Relaxed structures: NbAs

In NbAs, a fraction x of the As atoms was replaced by P. Every composition used one cell of 8 atoms with 4 of these sites, and the atoms and the lattice relaxed.

Nb4As3P (C2), relaxed in r2SCAN (VASP):
{"group": "C2", "cell": {"a": 4.848, "b": 11.678, "c": 4.847, "beta": 90.29}, "sites": [["As", "2a", 0, 0.584, 0], ["As", "4c", 0.2477, 0.8333, 0.7521], ["Nb", "2a", 0, 0.0032, 0], ["Nb", "2b", 0, 0.5027, 0.5], ["Nb", "4c", 0.2445, 0.2485, 0.7448], ["P", "2b", 0, 0.0825, 0.5]]}

Nb4As3P (C2), relaxed in LDA (GPAW):
{"group": "C2", "cell": {"a": 4.79, "b": 11.447, "c": 4.789, "beta": 90.29}, "sites": [["As", "2a", 0, 0.5837, 0], ["As", "4c", 0.2474, 0.833, 0.7523], ["Nb", "2a", 0, 0.0035, 0], ["Nb", "2b", 0, 0.5029, 0.5], ["Nb", "4c", 0.2444, 0.2489, 0.7447], ["P", "2b", 0, 0.0821, 0.5]]}

Nb4AsP3 (C2), relaxed in r2SCAN (VASP):
{"group": "C2", "cell": {"a": 4.763, "b": 11.519, "c": 4.763, "beta": 90.39}, "sites": [["As", "2a", 0, 0.5846, 0], ["Nb", "2a", 0, 0.9985, 0], ["Nb", "2b", 0, 0.4983, 0.5], ["Nb", "4c", 0.2449, 0.2527, 0.255], ["P", "2b", 0, 0.0825, 0.5], ["P", "4c", 0.2483, 0.8333, 0.2483]]}

NbP (I41md), relaxed in r2SCAN (VASP):
{"group": "I4_1md", "cell": {"a": 3.337, "c": 11.441}, "sites": [["Nb", "4a", 0, 0, 0.9994], ["P", "4a", 0, 0, 0.4166]]}
